Computed properties of Zr2FeCo2 (Immm)

The starting structure is a calculated one from the Alexandria database (agm002336366).

We optimised the atoms and lattice with plane-wave PBEsol in VASP, keeping the symmetry. We then ran r2SCAN (VASP) and SCAN+rVV10 (VASP) on the result. For comparison we relaxed it with the machine-learned potential SevenNet-l3i5.

Computing times, on virtual CPUs of a shared Intel Xeon server
Method | k-points | One run
PBEsol (VASP) | 13×13×13 | not given
r2SCAN (VASP) | 13×13×13 | not given
SCAN+rVV10 (VASP) | 13×13×13 | not given
SevenNet-l3i5 | n/a | under 1 s on 1 CPU
PBEsol+DMFT (w2dynamics) | 10×10×10 | 11 min on 8 CPUs
One run is the wall time to compute the 5-atom cell from scratch, at fixed geometry with those k-points, plus any analysis of its bands, orbitals and charges, which differs between methods. DMFT's k-points and times are for primitive cells, which can have fewer atoms, and one run covers its bands and all the iterations of its loop.

SCAN+rVV10 is the meta-GGA SCAN with nonlocal correlation for dispersion forces. The density of states is a broadened average over interpolated bands, and can be 20% or more from the value at the Fermi level itself. The spins were started parallel, and another order may lie lower.

data_Zr2FeCo2
_symmetry_space_group_name_H-M 'Immm'
_symmetry_Int_Tables_number 71
_cell_length_a 3.748
_cell_length_b 5.06
_cell_length_c 7.831
_cell_angle_alpha 90
_cell_angle_beta 90
_cell_angle_gamma 90
loop_
_atom_site_label
_atom_site_fract_x
_atom_site_fract_y
_atom_site_fract_z
Fe1 0.5 0 0
Co1 0 0.2636 0
Zr1 0 0 0.298

At 0 K, SevenNet-l3i5 finds it unstable, with imaginary vibration in a supercell of 40 atoms (down to 45i cm⁻¹).

Property | Method and value
Formation energy (eV/atom) | PBEsol gives −0.288, SevenNet-l3i5 gives −0.277
Spin moment per atom (μB) | PBEsol gives 0.52, r2SCAN gives 0.65, SCAN+rVV10 gives 0.63
Volume per atom (Å³) | PBEsol gives 14.85, SevenNet-l3i5 gives 15.67
Bulk modulus (GPa) | SevenNet-l3i5 gives 144
Density of states at E_F (states/eV per atom) | PBEsol gives 1.08, r2SCAN gives 0.85, SCAN+rVV10 gives 0.88

It has no band gap in PBEsol, and the states at the Fermi level are mainly Co d, Fe d and Zr d. Dynamical mean-field theory (PBEsol+DMFT in w2dynamics; U = 7.3 eV and J = 0.88 eV on Co d; U = 6.6 eV and J = 0.82 eV on Fe d) describes the paramagnet at 600 K. Such results depend on U and J. The paramagnet is a bad metal, in which d electrons of Fe scatter too strongly to form quasiparticles, so it has no mass enhancement. It has unscreened d moments of up to 1.5 μB.